Relaxed structures: HfZr5N6

The amount of B in HfZr5N6 was varied, by putting it in place of one N atom (site 3 of 3) in cells of 48 and 12 atoms. In each cell the atoms and the lattice relaxed.

HfZr5N6 (P-6m2), relaxed in LDA (GPAW):
{"group": "P-6m2", "cell": {"a": 3.128, "c": 16.159}, "sites": [["Hf", "1a", 0, 0, 0], ["N", "2i", "2/3", "1/3", 0.0821], ["N", "2i", "2/3", "1/3", 0.2494], ["N", "2i", "2/3", "1/3", 0.4165], ["Zr", "1d", "1/3", "2/3", 0.5], ["Zr", "2g", 0, 0, 0.3331], ["Zr", "2h", "1/3", "2/3", 0.1662]]}

HfZr5N6 (P-6m2), relaxed in LAK (VASP):
{"group": "P-6m2", "cell": {"a": 3.205, "c": 16.59}, "sites": [["Hf", "1a", 0, 0, 0], ["N", "2i", "2/3", "1/3", 0.0809], ["N", "2i", "2/3", "1/3", 0.2491], ["N", "2i", "2/3", "1/3", 0.4164], ["Zr", "1d", "1/3", "2/3", 0.5], ["Zr", "2g", 0, 0, 0.3329], ["Zr", "2h", "1/3", "2/3", 0.1657]]}

HfZr5N6 (P-6m2), relaxed in optB88-vdW (CP2K):
{"group": "P-6m2", "cell": {"a": 3.19, "c": 16.536}, "sites": [["Hf", "1a", 0, 0, 0], ["N", "2i", "2/3", "1/3", 0.0808], ["N", "2i", "2/3", "1/3", 0.2489], ["N", "2i", "2/3", "1/3", 0.4163], ["Zr", "1d", "1/3", "2/3", 0.5], ["Zr", "2g", 0, 0, 0.3328], ["Zr", "2h", "1/3", "2/3", 0.1656]]}

B substituting for N (site 3 of 3) in HfZr5N6 (P-6m2), 16.7% B, relaxed in r2SCAN (VASP):
12
Lattice="3.2141 0 0 -1.607 2.7835 0 0 0 16.6137" pbc="T T T"
Zr 0 1.856 1.353
N 0 0 2.659
Zr 1.607 0.928 4.144
B 0 0 5.56
Hf 0 1.856 6.98
N 0 0 8.383
Zr 1.607 0.928 9.717
N 0 0 11.114
Zr 0 1.856 12.46
N 0 0 13.837
Zr 1.607 0.928 15.223
N 0 0 16.559

B substituting for N (site 3 of 3) in HfZr5N6 (P-6m2), 16.7% B, relaxed in PBEsol (Quantum ESPRESSO):
12
Lattice="3.1885 0 0 -1.5943 2.7613 0 0 0 16.4855" pbc="T T T"
Zr 0 1.841 1.338
N 0 0 2.643
Zr 1.594 0.92 4.07
B 0 0 5.51
Hf 0 1.841 6.949
N 0 0 8.325
Zr 1.594 0.92 9.649
N 0 0 11.032
Zr 0 1.841 12.372
N 0 0 13.733
Zr 1.594 0.92 15.1
N 0 0 16.433

B substituting for N (site 3 of 3) in HfZr5N6 (P-6m2), 16.7% B, relaxed in LDA (GPAW):
12
Lattice="3.16 0 0 -1.58 2.7366 0 0 0 16.3509" pbc="T T T"
Zr 0 1.824 1.324
N 0 0 2.619
Zr 1.58 0.912 4.026
B 0 0 5.464
Hf 0 1.824 6.895
N 0 0 8.265
Zr 1.58 0.912 9.573
N 0 0 10.945
Zr 0 1.824 12.273
N 0 0 13.622
Zr 1.58 0.912 14.976
N 0 0 16.299

B substituting for N (site 3 of 3) in HfZr5N6 (P-6m2), 16.7% B, relaxed in LAK (VASP):
12
Lattice="3.2429 0 0 -1.6214 2.8084 0 0 0 16.7708" pbc="T T T"
Zr 0 1.872 1.364
N 0 0 2.677
Zr 1.621 0.936 4.207
B 0 0 5.613
Hf 0 1.872 7.029
N 0 0 8.464
Zr 1.621 0.936 9.812
N 0 0 11.219
Zr 0 1.872 12.574
N 0 0 13.966
Zr 1.621 0.936 15.371
N 0 0 16.715

B substituting for N (site 3 of 3) in HfZr5N6 (P-6m2), 16.7% B, relaxed in optB88-vdW (CP2K):
12
Lattice="3.2273 0 0 -1.6137 2.7949 0 0 0 16.6865" pbc="T T T"
Zr 0 1.863 1.368
N 0 0 2.682
Zr 1.614 0.932 4.157
B 0 0 5.588
Hf 0 1.863 7.015
N 0 0 8.407
Zr 1.614 0.932 9.751
N 0 0 11.157
Zr 0 1.863 12.518
N 0 0 13.896
Zr 1.614 0.932 15.286
N 0 0 16.637
